NaHf3O6 (Cm)

This crystal was derived from LiTi3O6 (Cm) by replacing Ti by Zr, then replacing Li by Na, then replacing Zr by Hf.

The geometry is from r2SCAN (VASP, 520 eV cutoff) under symmetry constraints. Values from the machine-learned potential SevenNet-0 follow a separate relaxation.

Computing times, on virtual CPUs of a shared Intel Xeon server
Method | k-points | One run
r2SCAN (VASP) | 10×6×10 | not given
r2SCAN (GPAW) | 10×6×10 | 29 min on 8 CPUs
SevenNet-0 | n/a | under 1 s on 1 CPU
One run is the wall time to compute the 10-atom cell from scratch, at fixed geometry with those k-points, plus any analysis of its bands, orbitals and charges, which differs between methods.

A machine-learned potential finds that this structure, once disturbed, distorts and gains at least 21 meV per atom. The density of states is a broadened average over interpolated bands, and can be 20% or more from the value at the Fermi level itself.

{"space_group": "Cm (No. 8)", "abc_angstrom": [14.158, 3.17, 5.53], "angles": [90, 91.92, 90], "sites": [["Na", "2a", 0.0058, 0, 0.9829], ["O", "2a", 0.0144, 0, 0.6053], ["O", "2a", 0.2066, 0, 0.0942], ["O", "2a", 0.3668, 0, 0.7928], ["O", "2a", 0.5543, 0, 0.2528], ["O", "2a", 0.7, 0, 0.6166], ["O", "2a", 0.8743, 0, 0.2515], ["Hf", "2a", 0.1384, 0, 0.4159], ["Hf", "2a", 0.4316, 0, 0.4629], ["Hf", "2a", 0.782, 0, 0.9365]]}

Property | r2SCAN | SevenNet-0
Formation energy (eV/atom) | −3.378 | −3.109
Volume per atom (Å³) | 12.40 | 12.94
Bulk modulus (GPa) | n/a | 132
Density of states within 0.4 eV of E_F (states/eV per atom) | 0.30 | n/a

It has no band gap in r2SCAN, and the states at the Fermi level are mainly Hf d.

At 0 K, SevenNet-0 finds it unstable, with imaginary vibration in a supercell of 80 atoms (down to 148i cm⁻¹).